Tetragonal TaTiWMo5 from first principles

TaTiWMo5 was derived from NbW2Mo5 (I4/mmm) by replacing Nb by Ta, then rearranging the Ta and W atoms into a pattern of space group P42/mmc, then replacing 50% of the W by Ti in an ordered pattern.

How was it computed?
r2SCAN: meta-GGA DFT (our DFT code), gave the structure
HSE06: hybrid DFT (our DFT code), at the r2SCAN geometry
PBEsol: plane-wave DFT (our DFT code), relaxed for itself

Computing times, on virtual CPUs of a shared AMD EPYC server
Method | k-points | One run
r2SCAN (our DFT code) | 5×5×5 | 72 s on 1 CPU
r2SCAN (VASP) | 5×5×5 | not given
PBEsol (our DFT code) | 5×5×5 | 36 s on 1 CPU
LAK (VASP) | 5×5×5 | not given
MS1 (VASP) | 5×5×5 | not given
HISS (our DFT code) | 5×5×5 | 2 min on 8 CPUs
HSE06 (our DFT code) | 5×5×5 | 62 s on 8 CPUs
One run is the wall time to compute the 16-atom cell from scratch, at fixed geometry with those k-points, plus any analysis of its bands, orbitals and charges, which differs between methods.

HSE06 tends to make a metal's bands too wide and its moments too large, so a GGA is often nearer to measurement. The density of states is a broadened average over interpolated bands, and can be 20% or more from the value at the Fermi level itself.

Where are the atoms?
The crystal is tetragonal (P42/mmc). Its primitive cell in extended XYZ format, in Å:
16
Lattice="0 0 6.3403 -6.3403 0 0 0 -6.3289 0" pbc="T T T"
Ta 0 0 0
Ta 0 -3.164 0
W -3.17 -3.164 3.17
W -3.17 0 3.17
Mo 0 0 3.17
Mo -3.17 -3.164 0
Mo -4.737 -4.747 1.603
Mo -1.603 -1.582 4.737
Mo -1.603 -4.747 1.603
Mo -4.737 -1.582 4.737
Mo -4.737 -4.747 4.737
Mo -1.603 -1.582 1.603
Mo -4.737 -1.582 1.603
Mo -1.603 -4.747 4.737
Ti -3.17 0 0
Ti 0 -3.164 3.17

What does the calculation predict?
Formation energy (eV/atom): r2SCAN gives −0.124, PBEsol gives −0.130
Volume per atom (Å³): r2SCAN gives 15.90, PBEsol gives 15.59
Bulk modulus (GPa): PBEsol gives 256
Density of states within 0.4 eV of E_F (states/eV per atom): r2SCAN gives 0.63, HSE06 gives 0.53, PBEsol gives 0.64
Shear modulus (GPa): PBEsol gives 106
Debye temperature from elasticity (K): PBEsol gives 398

It has no band gap in r2SCAN. It has none in HISS or HSE06 either.

What is known of its stability?
At 0 K, PBEsol finds no imaginary vibration at the zone centre. Its r2SCAN energy of mixing from TaW2Mo5 and TaTi2Mo5 in the P42/mmc structure is −35 meV/atom.